Relaxed structures: HfPtSe2Te2

Sheets with different numbers of (100) layers were taken from layered HfPtSe2Te2, stacked as in the bulk. Indices refer to the conventional cell of the ordered crystal (Pm). Each sheet stands free in vacuum, and its atoms and in-plane lattice relaxed.

A sheet of HfPtSe2Te2 (Pm), 1 layer, relaxed in PBE+D3(BJ) (VASP):
6
Lattice="3.8167 0 0 0 6.2448 0 0 0 16.5918" pbc="T T F"
Te 0 4.114 6.51
Te 1.908 0.911 6.937
Pt 0 6.057 8.448
Hf 1.908 3.405 8.52
Se 0 2.014 9.806
Se 1.908 5.357 10.128

A sheet of HfPtSe2Te2 (Pm), 2 layers, relaxed in PBE+D3(BJ) (VASP):
12
Lattice="3.8257 0 0 0 6.2243 0 0 0 22.732" pbc="T T F"
Te 0 4.035 6.49
Te 1.913 0.859 6.887
Pt 0 5.983 8.409
Hf 1.913 3.342 8.496
Se 0 1.977 9.822
Se 1.913 5.322 10.062
Te 0 4.255 12.675
Te 1.913 1.091 13.116
Pt 0 0 14.622
Hf 1.913 3.596 14.687
Se 0 2.211 15.969
Se 1.913 5.536 16.302
